HgAlNO (Pmma)

HgAlNO was built from ZnAlNO (Pmc21) by replacing Zn by Hg.

VASP relaxed the cell in HSE06, with PBE PAW potentials (N, O, Al, Hg), a 520 eV cutoff, Gaussian smearing of 0.1 eV, 25% exact exchange screened at 0.2 1/Å, and energies, forces and stresses corrected to twice the k-points along each axis by r2SCAN's change. A copy was also relaxed with r2SCAN (VASP) and the machine-learned potential MACE-MPA-0.

Computing times, on virtual CPUs of a shared Intel Xeon server
Method | k-points | One run
HSE06 (VASP) | 5×3×3 | 11 min on 8 CPUs
r2SCAN (VASP) | 12×7×7 | 3.3 min on 6 CPUs
LAK (VASP) | 12×7×7 | 13 min on 2 CPUs
TASK (VASP) | 12×7×7 | 8.1 min on 2 CPUs
DD-PBE0 (VASP) | 6×4×4 | 11 min on 16 CPUs
MACE-MPA-0 | n/a | under 1 s on 1 CPU
One run is the wall time to compute the 8-atom cell from scratch, at fixed geometry with those k-points, plus any analysis of its bands, orbitals and charges, which differs between methods. One run of DD-PBE0 (VASP) leaves out the run for its permittivity. Semilocal runs correct the energies, forces and stresses of HSE06 (VASP) for a coarse k-mesh, and a single run's time leaves them out.

An atom moved by 1.5 Å as the cell relaxed, so its bonds may not be those that it was built with. Spin-orbit coupling is left out of the properties listed below, though the crystal holds Hg. The HSE06 k-mesh is coarse, which can put its gap about 0.05 eV off.

Property | Method and value
Band gap (eV) | HSE06 gives 3.24, r2SCAN gives 2.28
Formation energy (eV/atom) | HSE06 gives −1.105, r2SCAN gives −1.222
Volume per atom (Å³) | HSE06 gives 15.92, r2SCAN gives 15.88, MACE-MPA-0 gives 16.09
Bulk modulus (GPa) | MACE-MPA-0 gives 86
Harmonic-mean electron mass (m_e) | HSE06 gives 0.570, r2SCAN gives 0.581
Harmonic-mean hole mass (m_e) | HSE06 gives 1.09, r2SCAN gives 1.22

In HSE06 the gap is direct.

At 0 K, MACE-MPA-0 finds it unstable, with imaginary vibration in a supercell of 16 atoms (down to 68i cm⁻¹).

{"space_group": "Pmma (No. 51)", "abc_angstrom": [6.242, 3.269, 6.243], "angles": [90, 90, 90], "sites": [["N", "2e", 0.25, 0, 0.211], ["O", "2d", 0, 0.5, 0.5], ["Al", "2f", 0.25, 0.5, 0.3825], ["Hg", "2a", 0, 0, 0]]}